Relaxed structures: In2Ga3As5

Films of In2Ga3As5 with (11-20) faces were cut to different thicknesses. Each has the bulk's composition, and bare surfaces. Indices refer to the conventional cell of the ordered crystal (R3m). On the cubic axes of the simpler crystal in which Ga and In aren't told apart, (11-20) is of the type {110}. The in-plane lattice was held at the bulk's, and all atoms relaxed.

The (11-20) surface of In2Ga3As5 (R3m), 8.2 Å film, relaxed in PBEsol:
40
Lattice="17.0512 0.0004 0 -0.9972 7.0712 0 0 0 19.1891" pbc="T T F"
As 4.12 1.82 6.05
As 11.223 0.438 6.052
As 14.017 3.183 6.384
As 6.897 4.573 6.354
As -0.181 5.959 6.36
In 9.388 5.192 6.91
In 2.311 6.57 6.927
Ga 13.397 0.908 7.04
Ga 6.301 2.294 7.019
Ga 16.272 3.714 7.11
In 10.169 1.325 8.316
In 3.101 2.708 8.33
Ga 13.186 4.155 8.496
Ga 6.141 5.533 8.494
Ga -0.966 6.936 8.484
As 7.556 0.929 8.604
As 0.492 2.318 8.634
As 13.633 6.609 8.637
As 10.752 3.846 8.652
As 3.702 5.227 8.655
As 11.251 0.311 10.536
As 4.2 1.692 10.533
As 14.131 3.074 10.551
As 7.058 4.465 10.584
As -0.006 5.854 10.554
Ga 13.684 0.619 10.692
Ga 6.64 1.997 10.694
Ga -0.468 3.4 10.704
In 9.671 4.86 10.872
In 2.603 6.244 10.859
Ga 16.771 0.178 12.078
Ga 12.899 4.444 12.148
Ga 5.802 5.83 12.169
In 9.887 1.657 12.278
In 2.81 3.034 12.261
As 7.396 1.038 12.834
As 0.318 2.423 12.828
As 13.518 6.718 12.804
As 10.724 3.974 13.136
As 3.621 5.356 13.138
